Relaxed structures: Cd3SeTe2

In Cd3SeTe2, every Cd atom was replaced by Mg, Zn, Hg or Pb. Each began in the structure of Cd3SeTe2, and the atoms and the lattice relaxed within its symmetry.

Hg3SeTe2 (P3m1), relaxed in PBE:
{"group": "P3m1", "cell": {"a": 4.616, "c": 11.288}, "sites": [["Hg", "1a", 0, 0, 0.9885], ["Hg", "1b", "1/3", "2/3", 0.678], ["Hg", "1c", "2/3", "1/3", 0.3344], ["Se", "1b", "1/3", "2/3", 0.9177], ["Te", "1a", 0, 0, 0.2436], ["Te", "1c", "2/3", "1/3", 0.5878]]}

Pb3SeTe2 (P3m1), unstable to distortion according to a learned potential, relaxed in PBE:
{"group": "P3m1", "cell": {"a": 4.481, "c": 15.242}, "sites": [["Pb", "1a", 0, 0, 0.9992], ["Pb", "1b", "1/3", "2/3", 0.6862], ["Pb", "1c", "2/3", "1/3", 0.3412], ["Se", "1b", "1/3", "2/3", 0.9115], ["Te", "1a", 0, 0, 0.2336], ["Te", "1c", "2/3", "1/3", 0.5784]]}

Hg3SeTe2 (P3m1), held on the lattice of Cd3SeTe2, relaxed in PBE:
{"group": "P3m1", "cell": {"a": 4.583, "c": 11.217}, "sites": [["Hg", "1a", 0, 0, 0.9882], ["Hg", "1b", "1/3", "2/3", 0.6782], ["Hg", "1c", "2/3", "1/3", 0.3345], ["Se", "1b", "1/3", "2/3", 0.918], ["Te", "1a", 0, 0, 0.2433], ["Te", "1c", "2/3", "1/3", 0.5877]]}
